CsKCoF4 (P1)

The starting structure is that of K2CuF4 (I4/mcm), with Cu replaced by Co, and the K on one of its sites replaced by Cs.

VASP relaxed the atoms and the lattice in PBE+U, with PBE PAW potentials (F, K_sv, Co, Cs_sv), a 520 eV cutoff, Gaussian smearing of 0.05 eV, U = 3.32 eV on Co d and 4×4×4 k-points along the computed cell's own vectors. The spins are collinear and spin–orbit coupling is left out, so no moment has an orbital part. An atom's moment is the part within a sphere round it, so the atoms' moments needn't add up to the cell's. In a test, such moments on V to Ni lay typically 0.2 to 0.4 μB from measured ordered moments. In a test, a search of spin orders like the one below ended with antiparallel spins for three in four known antiferromagnets, and with parallel ones for seven in eight ferromagnets.

Computing times, on virtual CPUs of a shared server
Method | k-points | Work | Runs | Total CPU time
PBE+U (VASP) | 4×4×4 | 1 cell of 28 atoms, relaxed | 22 | 84 h
A total includes any relaxation, mostly from another method's geometry, and further runs for band edges, spin states, other properties or references, whose cells and meshes can differ.

The relaxed crystal lies within 0.1 Å of the higher symmetry Fmmm. In a test of crystals so near a higher symmetry, about one in twenty had stopped over 1 meV per atom short of its minimum. The PBE+U formation energy is against the pure elements, each relaxed by the same method but with no U on Co. It includes the fitted corrections of Wang et al. (2021) that the Materials Project uses: −0.462 eV for each F and −1.638 eV for each Co. In a test on known compounds, such values lay typically 0.05 eV per atom from measured enthalpies, and over 0.18 in one case of ten. It doesn't show whether the crystal is stable against other compounds.

The crystal is triclinic (P1). Its 28-atom cell in extended XYZ format, in Å:
28
Lattice="-0.0007 -5.9813 0.0051 -5.9829 -0.0007 0.0033 2.999 -2.9781 -14.2662" pbc="T T T"
F -3.085 -2.926 -9.133
F -1.497 -4.486 -7.236
F 0.008 -2.977 -12.198
F -1.503 -7.462 -7.142
F -1.492 -1.495 -0.005
F -0.071 -5.891 -5.139
F -2.986 -5.97 -12.197
F -2.992 -5.99 -2.071
F -2.892 -3.048 -5.14
F -4.474 -4.492 -7.126
F -4.491 -4.494 0
F 0.003 -2.996 -2.078
F -4.491 -1.495 -0.01
F 0.077 -6.062 -9.133
F 1.507 -7.472 -14.261
F -4.48 -1.487 -7.037
K -0.044 -3.03 -5.214
K -3.015 -6 -9.043
K 0.05 -2.944 -9.062
K -2.961 -5.955 -5.224
Co 0 -2.994 -0.005
Co -2.991 -0.003 -0.005
Co 0.003 -5.977 -7.135
Co -2.988 -2.986 -7.137
Cs -3 -2.989 -2.188
Cs 0.014 -5.975 -12.085
Cs -0.003 -5.985 -2.179
Cs -2.98 -2.982 -12.093

Spin moments in μB, in the same order of atoms:
PBE+U: −0.03 0.00 −0.03 0.00 0.00 0.03 0.03 −0.03 −0.03 0.00 0.00 0.03 0.00 0.03 0.00 0.00 0.00 0.00 0.00 0.00 2.78 −2.78 2.77 −2.77 0.00 0.00 0.00 0.00

Net spin moment of the 28-atom cell: PBE+U gives 0.00 μB
Formation energy: PBE+U gives −2.730 eV/atom
Volume: PBE+U gives 18.23 Å³ per atom

In PBE+U the state given has antiparallel spins that cancel, and a gap at the computed k-points. Its spins started with sizes of 4 μB on Co. The crystal was first relaxed from a start with parallel spins, and two other patterns of signs were then tried at that geometry. The lower lay 59 meV per atom of Co below the first state, so it was relaxed in its turn and was taken further. The first had parallel spins, with a net moment of 12.00 μB for this cell. An order that wasn't tried may lie lower. While the symmetry was kept, the lowest of these states had partly filled d levels and no gap. So it was relaxed again with no symmetry, which lets the d orbitals fill otherwise. That lowered it by 126 meV per atom, and gave the structure and values here. The orders weren't compared again. Any distortions of under 0.02 Å were then averaged out. The crystal started in the space group I4/mcm and ended in P1. That change may belong to this one state at 0 K, and need not be seen in a sample.